Relaxed structures: SrN6

Hydrostatic pressure was applied to SrN6. The atoms and the lattice relaxed at each pressure.

SrN6 (Fddd), relaxed in r2SCAN+rVV10 (our DFT code):
{"group": "Fddd", "origin": 2, "cell": {"a": 6.08, "b": 11.552, "c": 11.611}, "sites": [["N", "16g", 0.125, 0.125, 0.0002], ["N", "32h", 0.0192, 0.3078, 0.4983], ["Sr", "8b", 0.125, 0.125, 0.625]]}

SrN6 (Fddd), relaxed in AM05 (SIESTA):
{"group": "Fddd", "origin": 2, "cell": {"a": 6.149, "b": 11.626, "c": 12.053}, "sites": [["N", "16g", 0.125, 0.125, 0.2511], ["N", "32h", 0.0288, 0.3105, 0.5], ["Sr", "8b", 0.125, 0.125, 0.625]]}

SrN6 (Fddd), at 2.5 GPa, relaxed in HSE06 (our DFT code):
{"group": "Fddd", "origin": 2, "cell": {"a": 6.052, "b": 11.48, "c": 11.544}, "sites": [["N", "16g", 0.125, 0.125, 0.2508], ["N", "32h", 0.0202, 0.3088, 0.4994], ["Sr", "8b", 0.125, 0.125, 0.625]]}

SrN6 (Fddd), at 2.5 GPa, relaxed in PBEsol (our DFT code):
{"group": "Fddd", "origin": 2, "cell": {"a": 6.02, "b": 11.255, "c": 11.431}, "sites": [["N", "16f", 0.125, 0.2505, 0.625], ["N", "32h", 0.0215, 0.2511, 0.9428], ["Sr", "8a", 0.125, 0.125, 0.125]]}

SrN6 (Fddd), at 2.5 GPa, relaxed in r2SCAN (our DFT code):
{"group": "Fddd", "origin": 2, "cell": {"a": 6.038, "b": 11.357, "c": 11.506}, "sites": [["N", "16f", 0.125, 0.2502, 0.625], ["N", "32h", 0.0187, 0.2515, 0.9431], ["Sr", "8a", 0.125, 0.125, 0.125]]}

SrN6 (Fddd), at 2.5 GPa, relaxed in r2SCAN+rVV10 (our DFT code):
{"group": "Fddd", "origin": 2, "cell": {"a": 6.009, "b": 11.191, "c": 11.502}, "sites": [["N", "16f", 0.125, 0.2505, 0.625], ["N", "32h", 0.0178, 0.2516, 0.944], ["Sr", "8a", 0.125, 0.125, 0.125]]}

SrN6 (Fddd), at 2.5 GPa, relaxed in AM05 (SIESTA):
{"group": "Fddd", "origin": 2, "cell": {"a": 6.075, "b": 11.508, "c": 11.566}, "sites": [["N", "16f", 0.125, 0.2513, 0.625], ["N", "32h", 0.0266, 0.2502, 0.9421], ["Sr", "8a", 0.125, 0.125, 0.125]]}

SrN6 (Fddd), at 5 GPa, relaxed in HSE06 (our DFT code):
{"group": "Fddd", "origin": 2, "cell": {"a": 5.991, "b": 11.16, "c": 11.43}, "sites": [["N", "16f", 0.125, 0.2512, 0.625], ["N", "32h", 0.0189, 0.2507, 0.9429], ["Sr", "8a", 0.125, 0.125, 0.125]]}

SrN6 (Fddd), at 5 GPa, relaxed in PBEsol (our DFT code):
{"group": "Fddd", "origin": 2, "cell": {"a": 5.953, "b": 10.885, "c": 11.409}, "sites": [["N", "16f", 0.125, 0.2512, 0.625], ["N", "32h", 0.0201, 0.251, 0.9445], ["Sr", "8a", 0.125, 0.125, 0.125]]}

SrN6 (Fddd), at 5 GPa, relaxed in r2SCAN (our DFT code):
{"group": "Fddd", "origin": 2, "cell": {"a": 5.974, "b": 11.0, "c": 11.477}, "sites": [["N", "16f", 0.125, 0.251, 0.625], ["N", "32h", 0.0175, 0.2513, 0.9445], ["Sr", "8a", 0.125, 0.125, 0.125]]}

SrN6 (Fddd), at 5 GPa, relaxed in r2SCAN+rVV10 (our DFT code):
{"group": "Fddd", "origin": 2, "cell": {"a": 5.945, "b": 10.852, "c": 11.483}, "sites": [["N", "16f", 0.125, 0.2513, 0.625], ["N", "32h", 0.0166, 0.2513, 0.9454], ["Sr", "8a", 0.125, 0.125, 0.125]]}

SrN6 (Fddd), at 5 GPa, relaxed in AM05 (SIESTA):
{"group": "Fddd", "origin": 2, "cell": {"a": 5.994, "b": 11.085, "c": 11.568}, "sites": [["N", "16f", 0.125, 0.252, 0.625], ["N", "32h", 0.0242, 0.2502, 0.9445], ["Sr", "8a", 0.125, 0.125, 0.125]]}

SrN6 (Fddd), at 7.5 GPa, relaxed in HSE06 (our DFT code):
{"group": "Fddd", "origin": 2, "cell": {"a": 5.934, "b": 10.843, "c": 11.407}, "sites": [["N", "16f", 0.125, 0.2517, 0.625], ["N", "32h", 0.0177, 0.2506, 0.9442], ["Sr", "8a", 0.125, 0.125, 0.125]]}

SrN6 (Fddd), at 7.5 GPa, relaxed in PBEsol (our DFT code):
{"group": "Fddd", "origin": 2, "cell": {"a": 5.891, "b": 10.578, "c": 11.408}, "sites": [["N", "16f", 0.125, 0.252, 0.625], ["N", "32h", 0.0187, 0.2508, 0.9458], ["Sr", "8a", 0.125, 0.125, 0.125]]}

SrN6 (Fddd), at 7.5 GPa, relaxed in r2SCAN (our DFT code):
{"group": "Fddd", "origin": 2, "cell": {"a": 5.915, "b": 10.701, "c": 11.468}, "sites": [["N", "16f", 0.125, 0.2518, 0.625], ["N", "32h", 0.0163, 0.251, 0.9458], ["Sr", "8a", 0.125, 0.125, 0.125]]}

SrN6 (Fddd), at 7.5 GPa, relaxed in r2SCAN+rVV10 (our DFT code):
{"group": "Fddd", "origin": 2, "cell": {"a": 5.887, "b": 10.567, "c": 11.48}, "sites": [["N", "16f", 0.125, 0.2522, 0.625], ["N", "32h", 0.0154, 0.2509, 0.9465], ["Sr", "8a", 0.125, 0.125, 0.125]]}

SrN6 (Fddd), at 7.5 GPa, relaxed in AM05 (SIESTA):
{"group": "Fddd", "origin": 2, "cell": {"a": 5.917, "b": 10.736, "c": 11.592}, "sites": [["N", "16f", 0.125, 0.2528, 0.625], ["N", "32h", 0.022, 0.25, 0.9463], ["Sr", "8a", 0.125, 0.125, 0.125]]}
